Tetragonal BaPbTi2S6 from first principles

This crystal was derived from SrPbTi2S6 (P4/mmm; itself made from SrTiO3 by substitution) by replacing Sr by Ba.

Method
VASP relaxed the cell in PBEsol, with PBE PAW potentials (S, Ti_sv, Ba_sv, Pb_d), a 450 eV cutoff, Gaussian smearing of 0.1 eV. That geometry also served for rSCAN (VASP). A copy was also relaxed with the machine-learned potential PET-OMat-S.

Computing times, on virtual CPUs of a shared server
Method | k-points | One run
PBEsol (VASP) | 7×7×4 | 4.6 min on 2 CPUs
rSCAN (VASP) | 7×7×4 | 4.2 min on 6 CPUs
PET-OMat-S | n/a | under 1 s on 1 CPU
One run is the wall time to compute the 10-atom cell from scratch, at fixed geometry with those k-points, plus any analysis of its bands, orbitals and charges, which differs between methods.

A machine-learned potential finds that this structure, once disturbed, distorts and gains at least 63 meV per atom. The density of states is a broadened average over interpolated bands, and can be 20% or more from the value at the Fermi level itself. The formation energy's elemental references include the S8 molecule.

Structure
The crystal is tetragonal (P4/mmm). Its primitive cell in JSON:
{"lattice_angstrom": [[4.7404, 0.0, 0.0], [0.0, 4.7404, 0.0], [0.0, 0.0, 9.4348]], "species": ["S", "S", "S", "S", "S", "S", "Ti", "Ti", "Ba", "Pb"], "fractional": [[0.0, 0.5, 0.2428], [0.5, 0.0, 0.2428], [0.5, 0.5, 0.0], [0.0, 0.5, 0.7572], [0.5, 0.0, 0.7572], [0.5, 0.5, 0.5], [0.5, 0.5, 0.2482], [0.5, 0.5, 0.7518], [0.0, 0.0, 0.5], [0.0, 0.0, 0.0]]}

Stability
At 0 K, PET-OMat-S finds it unstable, with imaginary vibration at the zone centre (down to 160i cm⁻¹).

Properties
Method | Formation energy (eV/atom) | Volume per atom (Å³) | Density of states at E_F (states/eV per atom)
PBEsol | −1.254 | 21.20 | 0.28
PET-OMat-S | −1.192 | 22.21 | n/a
rSCAN | n/a | n/a | 0.21

It has no band gap in PBEsol, and the states at the Fermi level are mainly S p and Ti d.